Relaxed structures: Sc5FeZn4

In Sc5FeZn4, one Zn atom in 16 (next to 8 Sc and 6 Zn) was replaced by Al or Cd. All runs used one cell of 40 atoms, in which the atoms and the lattice relaxed.

Sc5FeZn4 (P4/mmm), relaxed in r2SCAN:
{"group": "P4/mmm", "cell": {"a": 3.258, "c": 16.709}, "sites": [["Fe", "1d", 0.5, 0.5, 0.5], ["Sc", "1a", 0, 0, 0], ["Sc", "2g", 0, 0, 0.2053], ["Sc", "2g", 0, 0, 0.4128], ["Zn", "2h", 0.5, 0.5, 0.1014], ["Zn", "2h", 0.5, 0.5, 0.3088]]}

Sc5FeZn4 (P4/mmm), relaxed in r2SCAN+rVV10:
{"group": "P4/mmm", "cell": {"a": 3.247, "c": 16.64}, "sites": [["Fe", "1d", 0.5, 0.5, 0.5], ["Sc", "1a", 0, 0, 0], ["Sc", "2g", 0, 0, 0.2053], ["Sc", "2g", 0, 0, 0.4127], ["Zn", "2h", 0.5, 0.5, 0.1014], ["Zn", "2h", 0.5, 0.5, 0.3089]]}

Sc5FeZn4 (P4/mmm), relaxed in HSE06:
{"group": "P4/mmm", "cell": {"a": 3.274, "c": 16.868}, "sites": [["Fe", "1d", 0.5, 0.5, 0.5], ["Sc", "1a", 0, 0, 0], ["Sc", "2g", 0, 0, 0.205], ["Sc", "2g", 0, 0, 0.414], ["Zn", "2h", 0.5, 0.5, 0.1009], ["Zn", "2h", 0.5, 0.5, 0.3099]]}

Al substituting for Zn (next to 8 Sc and 6 Zn) in Sc5FeZn4 (P4/mmm), 1 in 16, relaxed in r2SCAN:
{"group": "I4mm", "cell": {"a": 6.526, "c": 33.411}, "sites": [["Al", "2a", 0, 0, 0.3009], ["Fe", "2a", 0, 0, 0], ["Fe", "2a", 0, 0, 0.5002], ["Fe", "4b", 0, 0.5, 0.0001], ["Sc", "8c", 0.2472, 0.2472, 0.7495], ["Sc", "8c", 0.2473, 0.2473, 0.8531], ["Sc", "8c", 0.2493, 0.2493, 0.1472], ["Sc", "8c", 0.2497, 0.2497, 0.4565], ["Sc", "8c", 0.2499, 0.2499, 0.5436], ["Zn", "2a", 0, 0, 0.0952], ["Zn", "2a", 0, 0, 0.1998], ["Zn", "2a", 0, 0, 0.4038], ["Zn", "2a", 0, 0, 0.5959], ["Zn", "2a", 0, 0, 0.6982], ["Zn", "2a", 0, 0, 0.8008], ["Zn", "2a", 0, 0, 0.9054], ["Zn", "4b", 0, 0.5, 0.0955], ["Zn", "4b", 0, 0.5, 0.1991], ["Zn", "4b", 0, 0.5, 0.3007], ["Zn", "4b", 0, 0.5, 0.4046]]}

Al substituting for Zn (next to 8 Sc and 6 Zn) in Sc5FeZn4 (P4/mmm), 1 in 16, relaxed in PBEsol:
{"group": "I4mm", "cell": {"a": 6.454, "c": 33.214}, "sites": [["Al", "2a", 0, 0, 0.3011], ["Fe", "2a", 0, 0, 0], ["Fe", "2a", 0, 0, 0.5003], ["Fe", "4b", 0, 0.5, 0.0001], ["Sc", "8c", 0.2474, 0.2474, 0.8534], ["Sc", "8c", 0.2475, 0.2475, 0.7495], ["Sc", "8c", 0.2492, 0.2492, 0.147], ["Sc", "8c", 0.2496, 0.2496, 0.4565], ["Sc", "8c", 0.2498, 0.2498, 0.5436], ["Zn", "2a", 0, 0, 0.0955], ["Zn", "2a", 0, 0, 0.1995], ["Zn", "2a", 0, 0, 0.4035], ["Zn", "2a", 0, 0, 0.5962], ["Zn", "2a", 0, 0, 0.6979], ["Zn", "2a", 0, 0, 0.801], ["Zn", "2a", 0, 0, 0.9051], ["Zn", "4b", 0, 0.5, 0.0958], ["Zn", "4b", 0, 0.5, 0.1988], ["Zn", "4b", 0, 0.5, 0.301], ["Zn", "4b", 0, 0.5, 0.4043]]}

Al substituting for Zn (next to 8 Sc and 6 Zn) in Sc5FeZn4 (P4/mmm), 1 in 16, relaxed in r2SCAN+rVV10:
{"group": "I4mm", "cell": {"a": 6.505, "c": 33.281}, "sites": [["Al", "2a", 0, 0, 0.3009], ["Fe", "2a", 0, 0, 0.0001], ["Fe", "2a", 0, 0, 0.5003], ["Fe", "4b", 0, 0.5, 0.0001], ["Sc", "8c", 0.2472, 0.2472, 0.7495], ["Sc", "8c", 0.2472, 0.2472, 0.8532], ["Sc", "8c", 0.2492, 0.2492, 0.1472], ["Sc", "8c", 0.2497, 0.2497, 0.4564], ["Sc", "8c", 0.2499, 0.2499, 0.5437], ["Zn", "2a", 0, 0, 0.0952], ["Zn", "2a", 0, 0, 0.1998], ["Zn", "2a", 0, 0, 0.4039], ["Zn", "2a", 0, 0, 0.5958], ["Zn", "2a", 0, 0, 0.6981], ["Zn", "2a", 0, 0, 0.8008], ["Zn", "2a", 0, 0, 0.9055], ["Zn", "4b", 0, 0.5, 0.0955], ["Zn", "4b", 0, 0.5, 0.199], ["Zn", "4b", 0, 0.5, 0.3007], ["Zn", "4b", 0, 0.5, 0.4047]]}

Al substituting for Zn (next to 8 Sc and 6 Zn) in Sc5FeZn4 (P4/mmm), 1 in 16, relaxed in HSE06:
{"group": "I4mm", "cell": {"a": 6.556, "c": 33.733}, "sites": [["Al", "2a", 0, 0, 0.3006], ["Fe", "2a", 0, 0, 0.5002], ["Fe", "2a", 0, 0, 0.9999], ["Fe", "4b", 0, 0.5, 0.0001], ["Sc", "8c", 0.2477, 0.2477, 0.7498], ["Sc", "8c", 0.2479, 0.2479, 0.8528], ["Sc", "8c", 0.2497, 0.2497, 0.1474], ["Sc", "8c", 0.2499, 0.2499, 0.457], ["Sc", "8c", 0.25, 0.25, 0.043], ["Zn", "2a", 0, 0, 0.0949], ["Zn", "2a", 0, 0, 0.1998], ["Zn", "2a", 0, 0, 0.4047], ["Zn", "2a", 0, 0, 0.5951], ["Zn", "2a", 0, 0, 0.699], ["Zn", "2a", 0, 0, 0.8006], ["Zn", "2a", 0, 0, 0.9055], ["Zn", "4b", 0, 0.5, 0.095], ["Zn", "4b", 0, 0.5, 0.1996], ["Zn", "4b", 0, 0.5, 0.3005], ["Zn", "4b", 0, 0.5, 0.405]]}

Al substituting for Zn (next to 8 Sc and 6 Zn) in Sc5FeZn4 (P4/mmm), 1 in 16, relaxed in HSE12s:
{"group": "I4mm", "cell": {"a": 6.586, "c": 33.856}, "sites": [["Al", "2a", 0, 0, 0.3004], ["Fe", "2a", 0, 0, 0.0001], ["Fe", "2a", 0, 0, 0.5], ["Fe", "4b", 0, 0.5, 0.0001], ["Sc", "8c", 0.2479, 0.2479, 0.7498], ["Sc", "8c", 0.2483, 0.2483, 0.8525], ["Sc", "8c", 0.2497, 0.2497, 0.1477], ["Sc", "8c", 0.25, 0.25, 0.4567], ["Sc", "8c", 0.25, 0.25, 0.5433], ["Zn", "2a", 0, 0, 0.0947], ["Zn", "2a", 0, 0, 0.1998], ["Zn", "2a", 0, 0, 0.4052], ["Zn", "2a", 0, 0, 0.5948], ["Zn", "2a", 0, 0, 0.6992], ["Zn", "2a", 0, 0, 0.8005], ["Zn", "2a", 0, 0, 0.9055], ["Zn", "4b", 0, 0.5, 0.0947], ["Zn", "4b", 0, 0.5, 0.1997], ["Zn", "4b", 0, 0.5, 0.3003], ["Zn", "4b", 0, 0.5, 0.4052]]}

Cd substituting for Zn (next to 8 Sc and 6 Zn) in Sc5FeZn4 (P4/mmm), 1 in 16, relaxed in r2SCAN:
{"group": "I4mm", "cell": {"a": 6.531, "c": 33.574}, "sites": [["Cd", "2a", 0, 0, 0.3007], ["Fe", "2a", 0, 0, 0.0003], ["Fe", "2a", 0, 0, 0.5006], ["Fe", "4b", 0, 0.5, 0.0004], ["Sc", "8c", 0.245, 0.245, 0.7482], ["Sc", "8c", 0.245, 0.245, 0.8542], ["Sc", "8c", 0.249, 0.249, 0.1467], ["Sc", "8c", 0.2493, 0.2493, 0.4571], ["Sc", "8c", 0.2499, 0.2499, 0.0438], ["Zn", "2a", 0, 0, 0.0952], ["Zn", "2a", 0, 0, 0.1991], ["Zn", "2a", 0, 0, 0.4046], ["Zn", "2a", 0, 0, 0.5957], ["Zn", "2a", 0, 0, 0.6968], ["Zn", "2a", 0, 0, 0.8007], ["Zn", "2a", 0, 0, 0.9066], ["Zn", "4b", 0, 0.5, 0.0954], ["Zn", "4b", 0, 0.5, 0.1981], ["Zn", "4b", 0, 0.5, 0.3006], ["Zn", "4b", 0, 0.5, 0.4056]]}

Cd substituting for Zn (next to 8 Sc and 6 Zn) in Sc5FeZn4 (P4/mmm), 1 in 16, relaxed in PBEsol:
{"group": "I4mm", "cell": {"a": 6.46, "c": 33.358}, "sites": [["Cd", "2a", 0, 0, 0.301], ["Fe", "2a", 0, 0, 0.0003], ["Fe", "2a", 0, 0, 0.5006], ["Fe", "4b", 0, 0.5, 0.0004], ["Sc", "8c", 0.2449, 0.2449, 0.8544], ["Sc", "8c", 0.2449, 0.2449, 0.7482], ["Sc", "8c", 0.249, 0.249, 0.1465], ["Sc", "8c", 0.2492, 0.2492, 0.4571], ["Sc", "8c", 0.2499, 0.2499, 0.0437], ["Zn", "2a", 0, 0, 0.0955], ["Zn", "2a", 0, 0, 0.1988], ["Zn", "2a", 0, 0, 0.4041], ["Zn", "2a", 0, 0, 0.596], ["Zn", "2a", 0, 0, 0.6966], ["Zn", "2a", 0, 0, 0.8009], ["Zn", "2a", 0, 0, 0.9064], ["Zn", "4b", 0, 0.5, 0.0957], ["Zn", "4b", 0, 0.5, 0.1978], ["Zn", "4b", 0, 0.5, 0.3009], ["Zn", "4b", 0, 0.5, 0.4052]]}

Cd substituting for Zn (next to 8 Sc and 6 Zn) in Sc5FeZn4 (P4/mmm), 1 in 16, relaxed in r2SCAN+rVV10:
{"group": "I4mm", "cell": {"a": 6.508, "c": 33.439}, "sites": [["Cd", "2a", 0, 0, 0.3007], ["Fe", "2a", 0, 0, 0.0003], ["Fe", "2a", 0, 0, 0.5006], ["Fe", "4b", 0, 0.5, 0.0004], ["Sc", "8c", 0.245, 0.245, 0.7482], ["Sc", "8c", 0.245, 0.245, 0.8542], ["Sc", "8c", 0.2489, 0.2489, 0.1467], ["Sc", "8c", 0.2493, 0.2493, 0.457], ["Sc", "8c", 0.25, 0.25, 0.0439], ["Zn", "2a", 0, 0, 0.0951], ["Zn", "2a", 0, 0, 0.1991], ["Zn", "2a", 0, 0, 0.4046], ["Zn", "2a", 0, 0, 0.5957], ["Zn", "2a", 0, 0, 0.6968], ["Zn", "2a", 0, 0, 0.8007], ["Zn", "2a", 0, 0, 0.9067], ["Zn", "4b", 0, 0.5, 0.0953], ["Zn", "4b", 0, 0.5, 0.198], ["Zn", "4b", 0, 0.5, 0.3006], ["Zn", "4b", 0, 0.5, 0.4056]]}
